Ti4NiZn (P4/mmm)

The starting structure is a calculated one from the Open Quantum Materials Database.

Method
Structure relaxed by r2SCAN in our DFT code. Relaxed separately: PBEsol (our DFT code).

Computing times, on virtual CPUs of a shared AMD EPYC server
Method | k-points | One run
r2SCAN (our DFT code) | 12×12×4 | 52 s on 1 CPU
PBEsol (our DFT code) | 12×12×4 | 22 s on 1 CPU
LAK (VASP) | 12×12×4 | not given
HSE06 (our DFT code) | 10×10×3 | 35 s on 4 CPUs
One run is the wall time to compute the 6-atom cell from scratch, at fixed geometry with those k-points, plus any analysis of its bands, orbitals and charges, which differs between methods.

The properties listed below are for a state with no moment on Ni. The plasma energy is the unscreened one, from the bands' slopes on the Fermi surface, which was sampled on a fine grid of its own, and not on the k-mesh. It is not the plasmon's energy, which is shifted by transitions between bands. Among metals that have been measured, Drude fits to optical data mostly come within 10% of such values for simple and noble metals. They are up to about 40% lower for transition metals and their compounds, and lower still for strongly correlated ones. The mean over directions is a root mean square. The resistivity is only the part that phonons cause in a perfect, ordered crystal, by the Boltzmann equation with harmonic phonons and no thermal expansion. In tests, half of 74 compounds measured 1.1 to 2 times r2SCAN's value, or 1.2 to 2.1 times PBEsol's, in part from their defects. A quarter measured more, carbides often several times as much, and a few about a third less than was computed. The mean over directions is the inverse of the mean conductivity, and is near a polycrystal's value.

Properties
Method | Formation energy (eV/atom) | Volume per atom (Å³) | Resistivity from phonons at 300 K (mean over directions), in μΩ cm | Drude plasma energy (mean over directions), in eV
r2SCAN | −0.247 | 15.26 | 46.1 | 3.33
PBEsol | −0.246 | 14.90 | 47.0 | 3.29

It has no band gap in r2SCAN, and the states at the Fermi level are mainly Ti d. It has none in HSE06 either.

Stability
At 0 K, r2SCAN finds no imaginary vibration in a supercell of 192 atoms.

Structure
The crystal is tetragonal (P4/mmm). Its primitive cell in fractional coordinates:
a, b, c = 2.981, 2.981, 10.302 Å; α, β, γ = 90°, 90°, 90°
Ti 0 0 0.3283
Ti 0 0 0.6717
Ti 0.5 0.5 0.1494
Ti 0.5 0.5 0.8506
Ni 0 0 0
Zn 0.5 0.5 0.5